Relaxed structures: Mg2MnB6

One point defect at a time was put into Mg2MnB6: Mg vacancy; H interstitial. The perfect cell has 27 atoms. Its lattice was held, and the atoms relaxed.

A neutral Mg vacancy in Mg2MnB6 (C2/m), 27-atom cell, spin-polarized, relaxed in PBEsol (VASP):
26
Lattice="-0.4907 0 6.1546 4.225 -4.5175 -0.0878 4.225 4.5175 -0.0878" pbc="T T T"
B 6.016 0 0.158
B 1.833 -1.503 0.291
B 1.833 1.503 0.291
B 4.949 -3.007 1.525
B 4.936 0 1.516
B 4.949 3.007 1.525
Mg 6.819 -1.467 1.956
Mg 2.639 0 2.017
Mg 6.819 1.467 1.956
B 4.446 -1.504 2.226
B 4.446 1.504 2.226
B 0.233 0 2.343
B 3.532 -1.486 3.734
B 7.748 0 3.666
B 3.532 1.486 3.734
Mg 1.121 -1.548 4.069
Mg 1.121 1.548 4.069
B 3.024 -3.006 4.467
B 3.035 0 4.462
B 3.024 3.006 4.467
B 6.136 -1.506 5.685
B 6.136 1.506 5.685
B 1.919 0 5.78
Mn 7.856 0 5.943
Mn 3.759 -1.496 6.044
Mn 3.759 1.496 6.044

A neutral H interstitial in Mg2MnB6 (C2/m), 27-atom cell, spin-polarized, relaxed in PBEsol (VASP):
28
Lattice="-0.4907 0 6.1546 4.225 -4.5175 -0.0878 4.225 4.5175 -0.0878" pbc="T T T"
B 6.06 0 0.215
B 1.808 -1.501 0.263
B 1.808 1.501 0.263
B 4.987 -3.014 1.524
B 4.993 0 1.541
B 4.987 3.014 1.524
Mg 2.65 -2.959 1.944
Mg 2.65 2.959 1.944
Mg 2.645 0 1.966
B 4.475 -1.506 2.241
B 4.475 1.506 2.241
B 0.282 0 2.301
H 6.642 0 2.945
B 7.69 0 3.612
B 3.469 -1.506 3.713
B 3.469 1.506 3.713
Mg 5.306 -3.003 3.952
Mg 5.22 0 4.049
Mg 5.306 3.003 3.952
B 2.928 0 4.412
B 3.001 -2.968 4.486
B 3.001 2.968 4.486
B 6.109 -1.511 5.669
B 1.86 0 5.743
B 6.109 1.511 5.669
Mn 7.881 0 5.961
Mn 3.736 -1.496 6.062
Mn 3.736 1.496 6.062
